Relaxed structures: Ge4S3Te

In Ge4S3Te, every Ge atom was replaced by Cd, Sn or Pb. Each began in the structure of Ge4S3Te, and the atoms and the lattice relaxed within its symmetry.

Ge4S3Te (R-3m), unstable to distortion according to a learned potential, relaxed in PBEsol (our DFT code):
{"group": "R-3m", "cell": {"a": 3.883, "c": 37.844}, "sites": [["Ge", "6c", 0, 0, 0.1272], ["Ge", "6c", 0, 0, 0.3819], ["S", "3b", 0, 0, 0.5], ["S", "6c", 0, 0, 0.2455], ["Te", "3a", 0, 0, 0]]}

Ge4S3Te (R-3m), unstable to distortion according to a learned potential, relaxed in LDA (CP2K):
{"group": "R-3m", "cell": {"a": 3.858, "c": 37.533}, "sites": [["Ge", "6c", 0, 0, 0.1272], ["Ge", "6c", 0, 0, 0.3819], ["S", "3b", 0, 0, 0.5], ["S", "6c", 0, 0, 0.2454], ["Te", "3a", 0, 0, 0]]}

Cd4S3Te (R-3m), relaxed in PBEsol (our DFT code):
{"group": "R-3m", "cell": {"a": 3.896, "c": 39.056}, "sites": [["Cd", "6c", 0, 0, 0.1278], ["Cd", "6c", 0, 0, 0.3831], ["S", "3b", 0, 0, 0.5], ["S", "6c", 0, 0, 0.2454], ["Te", "3a", 0, 0, 0]]}

Cd4S3Te (R-3m), relaxed in LDA (CP2K):
{"group": "R-3m", "cell": {"a": 3.887, "c": 38.882}, "sites": [["Cd", "6c", 0, 0, 0.1278], ["Cd", "6c", 0, 0, 0.383], ["S", "3b", 0, 0, 0.5], ["S", "6c", 0, 0, 0.2456], ["Te", "3a", 0, 0, 0]]}

Sn4S3Te (R-3m), relaxed in PBEsol (our DFT code):
{"group": "R-3m", "cell": {"a": 4.165, "c": 40.51}, "sites": [["S", "3b", 0, 0, 0.5], ["S", "6c", 0, 0, 0.2457], ["Sn", "6c", 0, 0, 0.1273], ["Sn", "6c", 0, 0, 0.3819], ["Te", "3a", 0, 0, 0]]}

Sn4S3Te (R-3m), relaxed in LDA (CP2K):
{"group": "R-3m", "cell": {"a": 4.135, "c": 40.187}, "sites": [["S", "3b", 0, 0, 0.5], ["S", "6c", 0, 0, 0.2457], ["Sn", "6c", 0, 0, 0.1273], ["Sn", "6c", 0, 0, 0.3818], ["Te", "3a", 0, 0, 0]]}

Pb4S3Te (R-3m), relaxed in r2SCAN (our DFT code):
{"group": "R-3m", "cell": {"a": 4.323, "c": 42.299}, "sites": [["Pb", "6c", 0, 0, 0.127], ["Pb", "6c", 0, 0, 0.3813], ["S", "3b", 0, 0, 0.5], ["S", "6c", 0, 0, 0.246], ["Te", "3a", 0, 0, 0]]}

Pb4S3Te (R-3m), relaxed in PBEsol (our DFT code):
{"group": "R-3m", "cell": {"a": 4.268, "c": 41.777}, "sites": [["Pb", "6c", 0, 0, 0.127], ["Pb", "6c", 0, 0, 0.3815], ["S", "3b", 0, 0, 0.5], ["S", "6c", 0, 0, 0.246], ["Te", "3a", 0, 0, 0]]}

Pb4S3Te (R-3m), relaxed in LDA (CP2K):
{"group": "R-3m", "cell": {"a": 4.207, "c": 41.092}, "sites": [["Pb", "6c", 0, 0, 0.1271], ["Pb", "6c", 0, 0, 0.3815], ["S", "3b", 0, 0, 0.5], ["S", "6c", 0, 0, 0.2459], ["Te", "3a", 0, 0, 0]]}

Sn4S3Te (R-3m), held on the lattice of Ge4S3Te, relaxed in r2SCAN (our DFT code):
{"group": "R-3m", "cell": {"a": 3.928, "c": 38.262}, "sites": [["S", "3b", 0, 0, 0.5], ["S", "6c", 0, 0, 0.245], ["Sn", "6c", 0, 0, 0.1273], ["Sn", "6c", 0, 0, 0.3822], ["Te", "3a", 0, 0, 0]]}

Sn4S3Te (R-3m), held on the lattice of Ge4S3Te, relaxed in PBEsol (our DFT code):
{"group": "R-3m", "cell": {"a": 3.883, "c": 37.848}, "sites": [["S", "3b", 0, 0, 0.5], ["S", "6c", 0, 0, 0.2448], ["Sn", "6c", 0, 0, 0.1274], ["Sn", "6c", 0, 0, 0.3826], ["Te", "3a", 0, 0, 0]]}

Sn4S3Te (R-3m), held on the lattice of Ge4S3Te, relaxed in LDA (CP2K):
{"group": "R-3m", "cell": {"a": 3.857, "c": 37.544}, "sites": [["S", "3b", 0, 0, 0.5], ["S", "6c", 0, 0, 0.2449], ["Sn", "6c", 0, 0, 0.1274], ["Sn", "6c", 0, 0, 0.3824], ["Te", "3a", 0, 0, 0]]}
